Relaxed structures: MgSiO3

In MgSiO3, one Mg atom in 12 was replaced by Ag or Sb. All runs used one cell of 60 atoms, in which the atoms and the lattice relaxed.

Ag substituting for Mg in MgSiO3 (Cmcm), 1 in 12, spin-polarized, relaxed in HSE06:
{"group": "Imm2", "cell": {"a": 8.044, "b": 13.384, "c": 9.164}, "sites": [["Ag", "2a", 0, 0, 0.4051], ["Mg", "2b", 0, 0.5, 0.4069], ["Mg", "4c", 0.1663, 0, 0.9065], ["Mg", "4c", 0.1682, 0.5, 0.906], ["Mg", "4d", 0, 0.2511, 0.9267], ["Mg", "8e", 0.1666, 0.2488, 0.4279], ["O", "2a", 0, 0, 0.7404], ["O", "2b", 0, 0.5, 0.7397], ["O", "4c", 0.1665, 0.5, 0.2421], ["O", "4c", 0.1698, 0, 0.2306], ["O", "4d", 0, 0.0979, 0.0389], ["O", "4d", 0, 0.1578, 0.2848], ["O", "4d", 0, 0.2503, 0.595], ["O", "4d", 0, 0.3474, 0.2926], ["O", "4d", 0, 0.403, 0.0432], ["O", "8e", 0.166, 0.4024, 0.5411], ["O", "8e", 0.1666, 0.2504, 0.0926], ["O", "8e", 0.167, 0.1537, 0.7943], ["O", "8e", 0.1678, 0.3479, 0.7912], ["O", "8e", 0.1705, 0.0997, 0.547], ["Si", "4d", 0, 0.1255, 0.6691], ["Si", "4d", 0, 0.3752, 0.6666], ["Si", "8e", 0.1658, 0.3752, 0.169], ["Si", "8e", 0.1663, 0.1279, 0.1629]]}

Ag substituting for Mg in MgSiO3 (Cmcm), 1 in 12, spin-polarized, relaxed in PBEsol:
{"group": "Imm2", "cell": {"a": 8.081, "b": 13.427, "c": 9.192}, "sites": [["Ag", "2a", 0, 0, 0.4059], ["Mg", "2b", 0, 0.5, 0.4074], ["Mg", "4c", 0.1662, 0, 0.9068], ["Mg", "4c", 0.1692, 0.5, 0.9066], ["Mg", "4d", 0, 0.251, 0.9263], ["Mg", "8e", 0.1666, 0.2485, 0.4276], ["O", "2a", 0, 0, 0.7401], ["O", "2b", 0, 0.5, 0.74], ["O", "4c", 0.1664, 0.5, 0.2422], ["O", "4c", 0.1706, 0, 0.2294], ["O", "4d", 0, 0.0981, 0.0378], ["O", "4d", 0, 0.1574, 0.2856], ["O", "4d", 0, 0.2503, 0.595], ["O", "4d", 0, 0.3473, 0.2938], ["O", "4d", 0, 0.4029, 0.0426], ["O", "8e", 0.1659, 0.4024, 0.5403], ["O", "8e", 0.1665, 0.2504, 0.0928], ["O", "8e", 0.167, 0.1536, 0.7951], ["O", "8e", 0.168, 0.348, 0.7921], ["O", "8e", 0.1707, 0.1002, 0.5461], ["Si", "4d", 0, 0.1253, 0.6687], ["Si", "4d", 0, 0.3752, 0.6668], ["Si", "8e", 0.1656, 0.3751, 0.1692], ["Si", "8e", 0.1663, 0.1278, 0.1628]]}

Ag substituting for Mg in MgSiO3 (Cmcm), 1 in 12, spin-polarized, relaxed in r2SCAN:
{"group": "Imm2", "cell": {"a": 8.061, "b": 13.406, "c": 9.175}, "sites": [["Ag", "2a", 0, 0, 0.406], ["Mg", "2b", 0, 0.5, 0.4075], ["Mg", "4c", 0.1663, 0, 0.9069], ["Mg", "4c", 0.1687, 0.5, 0.9065], ["Mg", "4d", 0, 0.2511, 0.9263], ["Mg", "8e", 0.1667, 0.2485, 0.4275], ["O", "2a", 0, 0, 0.7403], ["O", "2b", 0, 0.5, 0.7399], ["O", "4c", 0.1664, 0.5, 0.2424], ["O", "4c", 0.1706, 0, 0.2295], ["O", "4d", 0, 0.0979, 0.0383], ["O", "4d", 0, 0.1575, 0.2851], ["O", "4d", 0, 0.2503, 0.5949], ["O", "4d", 0, 0.3472, 0.2931], ["O", "4d", 0, 0.403, 0.043], ["O", "8e", 0.1658, 0.4024, 0.5407], ["O", "8e", 0.1665, 0.2503, 0.0926], ["O", "8e", 0.167, 0.1538, 0.7947], ["O", "8e", 0.1679, 0.3479, 0.7915], ["O", "8e", 0.1709, 0.1, 0.5469], ["Si", "4d", 0, 0.1255, 0.6691], ["Si", "4d", 0, 0.3752, 0.6666], ["Si", "8e", 0.1657, 0.3751, 0.1691], ["Si", "8e", 0.1663, 0.1279, 0.1626]]}

Ag substituting for Mg in MgSiO3 (Cmcm), 1 in 12, spin-polarized, relaxed in HISS:
{"group": "Imm2", "cell": {"a": 8.01, "b": 13.316, "c": 9.121}, "sites": [["Ag", "2a", 0, 0, 0.4052], ["Mg", "2b", 0, 0.5, 0.4071], ["Mg", "4c", 0.1664, 0, 0.907], ["Mg", "4c", 0.1674, 0.5, 0.9064], ["Mg", "4d", 0, 0.2513, 0.9264], ["Mg", "8e", 0.1666, 0.2491, 0.4274], ["O", "2a", 0, 0, 0.7401], ["O", "2b", 0, 0.5, 0.7391], ["O", "4c", 0.1666, 0.5, 0.2414], ["O", "4c", 0.1688, 0, 0.2316], ["O", "4d", 0, 0.0978, 0.0395], ["O", "4d", 0, 0.1579, 0.2847], ["O", "4d", 0, 0.2503, 0.5953], ["O", "4d", 0, 0.3475, 0.2922], ["O", "4d", 0, 0.4031, 0.0432], ["O", "8e", 0.1661, 0.4025, 0.5414], ["O", "8e", 0.1667, 0.2504, 0.093], ["O", "8e", 0.167, 0.1538, 0.7939], ["O", "8e", 0.1677, 0.3479, 0.7909], ["O", "8e", 0.1702, 0.0994, 0.547], ["Si", "4d", 0, 0.1256, 0.6692], ["Si", "4d", 0, 0.3752, 0.6665], ["Si", "8e", 0.1659, 0.3752, 0.1687], ["Si", "8e", 0.1664, 0.1277, 0.1631]]}

Sb substituting for Mg in MgSiO3 (Cmcm), 1 in 12, spin-polarized, relaxed in HSE06:
{"group": "Imm2", "cell": {"a": 8.082, "b": 13.397, "c": 9.317}, "sites": [["Mg", "2b", 0, 0.5, 0.4082], ["Mg", "4c", 0.166, 0, 0.906], ["Mg", "4c", 0.1672, 0.5, 0.9029], ["Mg", "4d", 0, 0.251, 0.9304], ["Mg", "8e", 0.1678, 0.2498, 0.4328], ["O", "2a", 0, 0, 0.7437], ["O", "2b", 0, 0.5, 0.7361], ["O", "4c", 0.1655, 0.5, 0.2452], ["O", "4c", 0.1675, 0, 0.2038], ["O", "4d", 0, 0.1013, 0.0325], ["O", "4d", 0, 0.1492, 0.2838], ["O", "4d", 0, 0.2512, 0.5996], ["O", "4d", 0, 0.344, 0.2925], ["O", "4d", 0, 0.402, 0.047], ["O", "8e", 0.1621, 0.4003, 0.5372], ["O", "8e", 0.1653, 0.2489, 0.0955], ["O", "8e", 0.1678, 0.1558, 0.7987], ["O", "8e", 0.1701, 0.3517, 0.7888], ["O", "8e", 0.1708, 0.104, 0.5572], ["Sb", "2a", 0, 0, 0.3905], ["Si", "4d", 0, 0.1273, 0.6753], ["Si", "4d", 0, 0.3755, 0.6658], ["Si", "8e", 0.1657, 0.374, 0.1726], ["Si", "8e", 0.1691, 0.1263, 0.1552]]}

Sb substituting for Mg in MgSiO3 (Cmcm), 1 in 12, spin-polarized, relaxed in PBEsol:
{"group": "Imm2", "cell": {"a": 8.12, "b": 13.441, "c": 9.336}, "sites": [["Mg", "2b", 0, 0.5, 0.4083], ["Mg", "4c", 0.1661, 0, 0.9065], ["Mg", "4c", 0.1674, 0.5, 0.9025], ["Mg", "4d", 0, 0.2519, 0.9299], ["Mg", "8e", 0.1677, 0.2494, 0.432], ["O", "2a", 0, 0, 0.7435], ["O", "2b", 0, 0.5, 0.7359], ["O", "4c", 0.1656, 0.5, 0.2448], ["O", "4c", 0.1685, 0, 0.2046], ["O", "4d", 0, 0.1014, 0.0322], ["O", "4d", 0, 0.15, 0.2849], ["O", "4d", 0, 0.251, 0.5994], ["O", "4d", 0, 0.3444, 0.2934], ["O", "4d", 0, 0.402, 0.0458], ["O", "8e", 0.1622, 0.4001, 0.5364], ["O", "8e", 0.1653, 0.2491, 0.0955], ["O", "8e", 0.1678, 0.1555, 0.7994], ["O", "8e", 0.1699, 0.3514, 0.7899], ["O", "8e", 0.1706, 0.1039, 0.5558], ["Sb", "2a", 0, 0, 0.3938], ["Si", "4d", 0, 0.1274, 0.6756], ["Si", "4d", 0, 0.3754, 0.6656], ["Si", "8e", 0.1656, 0.3741, 0.1724], ["Si", "8e", 0.1689, 0.1263, 0.1556]]}

Sb substituting for Mg in MgSiO3 (Cmcm), 1 in 12, spin-polarized, relaxed in r2SCAN:
{"group": "Imm2", "cell": {"a": 8.099, "b": 13.417, "c": 9.326}, "sites": [["Mg", "2b", 0, 0.5, 0.4086], ["Mg", "4c", 0.166, 0, 0.9063], ["Mg", "4c", 0.1675, 0.5, 0.9033], ["Mg", "4d", 0, 0.2512, 0.9299], ["Mg", "8e", 0.1678, 0.2495, 0.4321], ["O", "2a", 0, 0, 0.7437], ["O", "2b", 0, 0.5, 0.7362], ["O", "4c", 0.1655, 0.5, 0.2453], ["O", "4c", 0.168, 0, 0.2039], ["O", "4d", 0, 0.1012, 0.0322], ["O", "4d", 0, 0.1496, 0.2841], ["O", "4d", 0, 0.2512, 0.5994], ["O", "4d", 0, 0.344, 0.2928], ["O", "4d", 0, 0.402, 0.0466], ["O", "8e", 0.1621, 0.4003, 0.5369], ["O", "8e", 0.1653, 0.2488, 0.0954], ["O", "8e", 0.1678, 0.1558, 0.7991], ["O", "8e", 0.17, 0.3515, 0.7893], ["O", "8e", 0.171, 0.1041, 0.557], ["Sb", "2a", 0, 0, 0.3915], ["Si", "4d", 0, 0.1274, 0.6755], ["Si", "4d", 0, 0.3755, 0.6657], ["Si", "8e", 0.1657, 0.374, 0.1726], ["Si", "8e", 0.1691, 0.1262, 0.1551]]}

Sb substituting for Mg in MgSiO3 (Cmcm), 1 in 12, spin-polarized, relaxed in HISS:
{"group": "Imm2", "cell": {"a": 8.045, "b": 13.331, "c": 9.28}, "sites": [["Mg", "2b", 0, 0.5, 0.4086], ["Mg", "4c", 0.166, 0, 0.9063], ["Mg", "4c", 0.1672, 0.5, 0.9047], ["Mg", "4d", 0, 0.2514, 0.9298], ["Mg", "8e", 0.1678, 0.2497, 0.4323], ["O", "2a", 0, 0, 0.7433], ["O", "2b", 0, 0.5, 0.736], ["O", "4c", 0.1654, 0.5, 0.245], ["O", "4c", 0.167, 0, 0.2032], ["O", "4d", 0, 0.1013, 0.0326], ["O", "4d", 0, 0.1489, 0.2835], ["O", "4d", 0, 0.2512, 0.6], ["O", "4d", 0, 0.3438, 0.2922], ["O", "4d", 0, 0.4021, 0.0474], ["O", "8e", 0.1621, 0.4004, 0.5375], ["O", "8e", 0.1652, 0.2489, 0.0959], ["O", "8e", 0.1678, 0.1559, 0.7983], ["O", "8e", 0.1701, 0.3517, 0.7885], ["O", "8e", 0.1709, 0.1039, 0.5577], ["Sb", "2a", 0, 0, 0.3889], ["Si", "4d", 0, 0.1272, 0.6751], ["Si", "4d", 0, 0.3756, 0.6658], ["Si", "8e", 0.1658, 0.3739, 0.1728], ["Si", "8e", 0.1691, 0.1263, 0.155]]}
